Relaxed structures: CaZrGeO5

In CaZrGeO5, a fraction x of the Ge atoms was replaced by Pb. Every composition used one cell of 16 atoms with 2 of these sites, and the atoms and the lattice relaxed.

CaZrGeO5 (P-1), relaxed in LDA (CP2K):
{"group": "P-1", "cell": {"a": 5.496, "b": 5.716, "c": 7.369, "alpha": 104.33, "beta": 101.62, "gamma": 107.55}, "sites": [["Ca", "2i", 0.3476, 0.6794, 0.2033], ["Ge", "2i", 0.3144, 0.6749, 0.7502], ["O", "2i", 0.0722, 0.6616, 0.873], ["O", "2i", 0.1047, 0.9296, 0.2508], ["O", "2i", 0.2835, 0.3761, 0.6027], ["O", "2i", 0.3127, 0.8931, 0.6257], ["O", "2i", 0.3991, 0.247, 0.055], ["Zr", "1a", 0, 0, 0], ["Zr", "1b", 0, 0, 0.5]]}

Ca2Zr2PbGeO10 (P1), relaxed in PBEsol (our DFT code):
16
Lattice="5.4478 -0.1791 0.2243 -1.8302 5.6905 -0.1058 -1.1529 -2.444 7.0257" pbc="T T T"
Zr 0.062 0.057 0.035
O 1.852 1.066 0.437
O 4.386 1.562 1.075
Ca 0.33 3.515 1.482
O -1.559 4.835 1.659
Ge 2.858 1.184 1.935
O 2.037 2.483 2.791
O 3.149 -0.266 2.899
O -0.835 3.212 3.568
Zr 2.954 4.273 3.607
O 0.325 0.143 4.596
Pb 0.013 2.163 5.093
O 3.503 -1.903 5.4
Ca 2.15 -0.108 6.018
O -1.842 1.801 6.081
O 0.912 1.744 6.962

Ca2Zr2PbGeO10 (P1), relaxed in LDA (CP2K):
16
Lattice="5.3924 -0.1836 0.226 -1.8187 5.6273 -0.0988 -1.1324 -2.4054 6.946" pbc="T T T"
Zr 0.053 0.063 0.032
O 1.828 1.061 0.445
O 4.33 1.537 1.07
Ca 0.335 3.466 1.472
O -1.548 4.77 1.64
Ge 2.825 1.165 1.919
O 2.032 2.443 2.773
O 3.114 -0.261 2.87
O -0.806 3.212 3.571
Zr 2.923 4.217 3.576
O 0.322 0.184 4.524
Pb -0.002 2.131 5.053
O 3.456 -1.9 5.333
Ca 2.131 -0.101 5.929
O -1.806 1.794 6.016
O 0.909 1.729 6.891

CaZrPbO5 (P-1), relaxed in PBEsol (our DFT code):
{"group": "P-1", "cell": {"a": 5.509, "b": 6.328, "c": 7.605, "alpha": 108.39, "beta": 92.07, "gamma": 114.42}, "sites": [["Ca", "2i", 0.3458, 0.7128, 0.2473], ["O", "2i", 0.0061, 0.6626, 0.8618], ["O", "2i", 0.1837, 0.0109, 0.2579], ["O", "2i", 0.2605, 0.8587, 0.56], ["O", "2i", 0.3136, 0.356, 0.6413], ["O", "2i", 0.4053, 0.179, 0.9736], ["Pb", "2i", 0.3679, 0.7223, 0.7547], ["Zr", "1a", 0, 0, 0], ["Zr", "1b", 0, 0, 0.5]]}

CaZrPbO5 (P-1), relaxed in LDA (CP2K):
{"group": "P-1", "cell": {"a": 5.455, "b": 6.226, "c": 7.49, "alpha": 107.56, "beta": 92.85, "gamma": 114.14}, "sites": [["Ca", "2i", 0.3421, 0.7113, 0.2446], ["O", "2i", 0.0148, 0.6639, 0.8664], ["O", "2i", 0.1851, 0.0141, 0.2601], ["O", "2i", 0.2634, 0.8579, 0.5626], ["O", "2i", 0.3141, 0.3576, 0.6387], ["O", "2i", 0.405, 0.1851, 0.9769], ["Pb", "2i", 0.3642, 0.7157, 0.755], ["Zr", "1a", 0, 0, 0], ["Zr", "1b", 0, 0, 0.5]]}
